Relaxed structures: GdNbO4

In GdNbO4, one Gd atom in 4 was replaced by Ti or Eu. All runs used one cell of 24 atoms, in which the atoms and the lattice relaxed.

Ti substituting for Gd in GdNbO4 (C2/c), 1 in 4, spin-polarized, relaxed in PBEsol:
24
Lattice="0.1566 -5.4006 3.7759 0.1566 5.4006 3.7759 -6.9682 0 0.02" pbc="T T T"
O -2.521 -0.308 0.78
Nb -4.316 1.141 0.956
O -6.111 -0.308 1.133
O -4.595 -2.333 2.383
O -1.1 3.087 2.57
O -4.134 0.411 2.744
Gd -2.526 -1.396 2.837
Nb -5.942 -1.14 2.869
Gd -5.949 4.004 2.851
O -0.823 0.293 3.033
O -0.407 -2.313 3.099
O -3.88 3.068 3.305
O -6.131 2.204 4.404
O -2.768 -3.063 4.454
O -5.646 -0.314 4.575
Gd -0.675 -3.999 4.722
Nb -0.675 1.187 4.722
Ti -4.159 1.389 4.732
O -2.673 -0.314 4.89
O -5.551 -3.063 5.011
O -2.187 2.204 5.061
O -0.528 0.293 6.411
Nb -2.377 -1.14 6.596
O -4.185 0.411 6.72

Eu substituting for Gd in GdNbO4 (C2/c), 1 in 4, spin-polarized, relaxed in PBEsol:
24
Lattice="0.18 -5.5117 3.8383 0.18 5.5117 3.8383 -7.0622 0 -0.019" pbc="T T T"
O -2.492 -0.352 0.776
Nb -4.369 1.144 0.948
O -6.245 -0.352 1.119
O -4.642 -2.319 2.546
O -1.109 3.209 2.521
O -4.177 0.325 2.681
Gd -2.511 -1.43 2.872
Nb -6.044 -1.148 2.859
Gd -6.047 4.082 2.862
O -0.86 0.358 3.05
O -0.387 -2.303 3.232
O -3.916 3.193 3.188
O -2.785 -3.208 4.442
O -6.326 2.33 4.441
O -5.865 -0.336 4.601
Gd -0.658 -4.084 4.796
Nb -0.658 1.151 4.796
Eu -4.189 1.421 4.786
O -2.513 -0.336 4.971
O -5.593 -3.208 5.13
O -2.052 2.33 5.131
O -0.456 0.358 6.541
Nb -2.334 -1.148 6.713
O -4.201 0.325 6.891
